Relaxed structures: MgBeZn2O4

In MgBeZn2O4, every Mg atom was replaced by Ca, Mn or Cd. Each began in the structure of MgBeZn2O4, and the atoms and the lattice relaxed within its symmetry.

MgBeZn2O4 (I-42m), relaxed in HSE06:
{"group": "I-42m", "cell": {"a": 4.392, "c": 8.605}, "sites": [["Be", "2b", 0, 0, 0.5], ["Mg", "2a", 0, 0, 0], ["O", "8i", 0.2212, 0.2212, 0.6111], ["Zn", "4d", 0, 0.5, 0.25]]}

MgBeZn2O4 (I-42m), relaxed in r2SCAN+rVV10:
{"group": "I-42m", "cell": {"a": 4.378, "c": 8.564}, "sites": [["Be", "2b", 0, 0, 0.5], ["Mg", "2a", 0, 0, 0], ["O", "8i", 0.2212, 0.2212, 0.6112], ["Zn", "4d", 0, 0.5, 0.25]]}

MgBeZn2O4 (I-42m), relaxed in PBE0:
{"group": "I-42m", "cell": {"a": 4.392, "c": 8.6}, "sites": [["Be", "2b", 0, 0, 0.5], ["Mg", "2a", 0, 0, 0], ["O", "8i", 0.2212, 0.2212, 0.6112], ["Zn", "4d", 0, 0.5, 0.25]]}

CaBeZn2O4 (I-42m), relaxed in PBEsol:
{"group": "I-42m", "cell": {"a": 4.937, "c": 7.022}, "sites": [["Be", "2b", 0, 0, 0.5], ["Ca", "2a", 0, 0, 0], ["O", "8i", 0.1992, 0.1992, 0.6279], ["Zn", "4d", 0, 0.5, 0.25]]}

CaBeZn2O4 (I-42m), relaxed in r2SCAN (doubtful: it relaxed to a cell whose proportions differ from the given one's by over 8%):
{"group": "I-42m", "cell": {"a": 4.974, "c": 6.911}, "sites": [["Be", "2b", 0, 0, 0.5], ["Ca", "2a", 0, 0, 0], ["O", "8i", 0.1978, 0.1978, 0.6298], ["Zn", "4d", 0, 0.5, 0.25]]}

CaBeZn2O4 (I-42m), relaxed in r2SCAN+rVV10 (doubtful: it relaxed to a cell whose proportions differ from the given one's by over 8%):
{"group": "I-42m", "cell": {"a": 5.003, "c": 6.707}, "sites": [["Be", "2b", 0, 0, 0.5], ["Ca", "2a", 0, 0, 0], ["O", "8i", 0.197, 0.197, 0.6319], ["Zn", "4d", 0, 0.5, 0.25]]}

CaBeZn2O4 (I-42m), relaxed in PBE0:
{"group": "I-42m", "cell": {"a": 4.89, "c": 7.324}, "sites": [["Be", "2b", 0, 0, 0.5], ["Ca", "2a", 0, 0, 0], ["O", "8i", 0.1996, 0.1996, 0.6258], ["Zn", "4d", 0, 0.5, 0.25]]}

MnBeZn2O4 (I-42m), spin-polarized, relaxed in PBEsol:
{"group": "I-42m", "cell": {"a": 4.453, "c": 8.459}, "sites": [["Be", "2b", 0, 0, 0.5], ["Mn", "2a", 0, 0, 0], ["O", "8i", 0.2154, 0.2154, 0.613], ["Zn", "4d", 0, 0.5, 0.25]]}

MnBeZn2O4 (I-42m), spin-polarized, relaxed in r2SCAN:
{"group": "I-42m", "cell": {"a": 4.475, "c": 8.452}, "sites": [["Be", "2b", 0, 0, 0.5], ["Mn", "2a", 0, 0, 0], ["O", "8i", 0.214, 0.214, 0.6139], ["Zn", "4d", 0, 0.5, 0.25]]}

MnBeZn2O4 (I-42m), spin-polarized, relaxed in r2SCAN+rVV10:
{"group": "I-42m", "cell": {"a": 4.467, "c": 8.412}, "sites": [["Be", "2b", 0, 0, 0.5], ["Mn", "2a", 0, 0, 0], ["O", "8i", 0.214, 0.214, 0.6138], ["Zn", "4d", 0, 0.5, 0.25]]}

MnBeZn2O4 (I-42m), spin-polarized, relaxed in PBE0:
{"group": "I-42m", "cell": {"a": 4.483, "c": 8.484}, "sites": [["Be", "2b", 0, 0, 0.5], ["Mn", "2a", 0, 0, 0], ["O", "8i", 0.2137, 0.2137, 0.6141], ["Zn", "4d", 0, 0.5, 0.25]]}

CdBeZn2O4 (I-42m), relaxed in PBEsol:
{"group": "I-42m", "cell": {"a": 4.612, "c": 8.311}, "sites": [["Be", "2b", 0, 0, 0.5], ["Cd", "2a", 0, 0, 0], ["O", "8i", 0.2025, 0.2025, 0.6206], ["Zn", "4d", 0, 0.5, 0.25]]}

CdBeZn2O4 (I-42m), relaxed in r2SCAN:
{"group": "I-42m", "cell": {"a": 4.634, "c": 8.255}, "sites": [["Be", "2b", 0, 0, 0.5], ["Cd", "2a", 0, 0, 0], ["O", "8i", 0.2022, 0.2022, 0.6208], ["Zn", "4d", 0, 0.5, 0.25]]}

CdBeZn2O4 (I-42m), relaxed in r2SCAN+rVV10:
{"group": "I-42m", "cell": {"a": 4.632, "c": 8.18}, "sites": [["Be", "2b", 0, 0, 0.5], ["Cd", "2a", 0, 0, 0], ["O", "8i", 0.2021, 0.2021, 0.621], ["Zn", "4d", 0, 0.5, 0.25]]}

CdBeZn2O4 (I-42m), relaxed in PBE0:
{"group": "I-42m", "cell": {"a": 4.617, "c": 8.361}, "sites": [["Be", "2b", 0, 0, 0.5], ["Cd", "2a", 0, 0, 0], ["O", "8i", 0.203, 0.203, 0.6201], ["Zn", "4d", 0, 0.5, 0.25]]}

MnBeZn2O4 (I-42m), held on the lattice of MgBeZn2O4, spin-polarized, relaxed in HSE06:
{"group": "I-42m", "cell": {"a": 4.393, "c": 8.605}, "sites": [["Be", "2b", 0, 0, 0.5], ["Mn", "2a", 0, 0, 0], ["O", "8i", 0.2134, 0.2134, 0.614], ["Zn", "4d", 0, 0.5, 0.25]]}

MnBeZn2O4 (I-42m), held on the lattice of MgBeZn2O4, spin-polarized, relaxed in PBEsol:
{"group": "I-42m", "cell": {"a": 4.395, "c": 8.556}, "sites": [["Be", "2b", 0, 0, 0.5], ["Mn", "2a", 0, 0, 0], ["O", "8i", 0.2152, 0.2152, 0.613], ["Zn", "4d", 0, 0.5, 0.25]]}

MnBeZn2O4 (I-42m), held on the lattice of MgBeZn2O4, spin-polarized, relaxed in r2SCAN:
{"group": "I-42m", "cell": {"a": 4.387, "c": 8.589}, "sites": [["Be", "2b", 0, 0, 0.5], ["Mn", "2a", 0, 0, 0], ["O", "8i", 0.2137, 0.2137, 0.6138], ["Zn", "4d", 0, 0.5, 0.25]]}

MnBeZn2O4 (I-42m), held on the lattice of MgBeZn2O4, spin-polarized, relaxed in r2SCAN+rVV10:
{"group": "I-42m", "cell": {"a": 4.378, "c": 8.564}, "sites": [["Be", "2b", 0, 0, 0.5], ["Mn", "2a", 0, 0, 0], ["O", "8i", 0.2137, 0.2137, 0.6138], ["Zn", "4d", 0, 0.5, 0.25]]}

MnBeZn2O4 (I-42m), held on the lattice of MgBeZn2O4, spin-polarized, relaxed in PBE0:
{"group": "I-42m", "cell": {"a": 4.392, "c": 8.6}, "sites": [["Be", "2b", 0, 0, 0.5], ["Mn", "2a", 0, 0, 0], ["O", "8i", 0.2134, 0.2134, 0.614], ["Zn", "4d", 0, 0.5, 0.25]]}
